Crystal record: Zr6CoAlSb (P-62m)

Zr6CoAlSb was derived from Zr6CoAlSb (P-6; itself made from Zr6FeAl2 by substitution) by rearranging the Al and Sb atoms into a pattern of space group P-62m.

Structure relaxed by PBEsol in the program VASP. Relaxed separately: the machine-learned potential MACE-MPA-0.

Computing times, on virtual CPUs of a shared server
Method | k-points | One run
PBEsol (VASP) | 5×5×5 | 2 min on 8 CPUs
MACE-MPA-0 | n/a | under 1 s on 1 CPU
One run is the wall time to compute the 18-atom cell from scratch, at fixed geometry with those k-points, plus any analysis of its bands, orbitals and charges, which differs between methods.

The density of states is a broadened average over interpolated bands, and can be 20% or more from the value at the Fermi level itself. The properties listed below are for a state with no moment on Co. The k-mesh alone can make changes of about 3% in the density of states, so its trend here is hardly resolved.

Method | Formation energy (eV/atom) | Volume per atom (Å³) | Bulk modulus (GPa) | Density of states within 0.4 eV of E_F (states/eV per atom)
PBEsol | −0.485 | 20.10 | n/a | 0.93
MACE-MPA-0 | −0.465 | 20.58 | 111 | n/a

It has no band gap in PBEsol, and the states at the Fermi level are mainly Zr d.

At 0 K, MACE-MPA-0 finds no imaginary vibration at the zone centre.

data_Zr6CoAlSb
_symmetry_space_group_name_H-M 'P-62m'
_symmetry_Int_Tables_number 189
_cell_length_a 7.84
_cell_length_b 7.84
_cell_length_c 6.797
_cell_angle_alpha 90
_cell_angle_beta 90
_cell_angle_gamma 120
loop_
_atom_site_label
_atom_site_fract_x
_atom_site_fract_y
_atom_site_fract_z
Al1 0.3333 0.6667 0
Sb1 0.3333 0.6667 0.5
Co1 0 0 0.2482
Zr1 0 0.5985 0.2404
Zr2 0 0.2476 0
Zr3 0 0.2419 0.5